BaPtP6 (C2/m)

BaPtP6 was built from SrPdP6 (C2/m) by replacing Pd by Pt, then replacing Sr by Ba.

Method
VASP relaxed the cell in r2SCAN, with PBE PAW potentials (P, Ba_sv_GW, Pt), a 520 eV cutoff, Gaussian smearing of 0.02 eV. A copy was also relaxed with PBEsol (VASP) and the machine-learned potential PET-OMat-S.

Computing times, on virtual CPUs of a shared Intel Xeon server
Method | k-points | One run
r2SCAN (VASP) | 5×5×5 | not given
r2SCAN (GPAW) | 5×5×5 | 6.5 min on 2 CPUs
PBEsol (VASP) | 5×5×5 | not given
MS2 (GPAW) | 5×5×5 | 5.9 min on 2 CPUs
TASK (GPAW) | 5×5×5 | 5 min on 2 CPUs
PET-OMat-S | n/a | under 1 s on 1 CPU
One run is the wall time to compute the 8-atom cell from scratch, at fixed geometry with those k-points, plus any analysis of its bands, orbitals and charges, which differs between methods.

Spin-orbit coupling is left out of the properties listed below, though the crystal holds Pt. The formation energy's elemental references include orthorhombic P.

Structure
The crystal is monoclinic (C2/m). Its primitive cell in JSON:
{"lattice_angstrom": [[4.2168, -4.1209, -0.0145], [4.2168, 4.1209, -0.0145], [-3.449, 0.0, 5.2543]], "species": ["P", "P", "P", "P", "P", "P", "Ba", "Pt"], "fractional": [[0.4777, 0.4777, 0.8057], [0.5223, 0.5223, 0.1943], [0.9392, 0.5569, 0.3366], [0.0608, 0.4431, 0.6634], [0.4431, 0.0608, 0.6634], [0.5569, 0.9392, 0.3366], [0.0, 0.0, 0.0], [0.0, 0.0, 0.5]]}

Properties
Band gap (eV): r2SCAN gives 0.37, PBEsol gives 0.03
Formation energy (eV/atom): r2SCAN gives −0.564, PBEsol gives −0.488, PET-OMat-S gives −0.488
Volume per atom (Å³): r2SCAN gives 22.77, PBEsol gives 21.84, PET-OMat-S gives 23.46
Bulk modulus (GPa): r2SCAN gives 52, PBEsol gives 51, PET-OMat-S gives 45
Harmonic-mean hole mass (m_e): r2SCAN gives 0.29

In r2SCAN the gap is indirect; the valence edge is mainly P p.

Stability
At 0 K, PBEsol finds no imaginary vibration at the zone centre.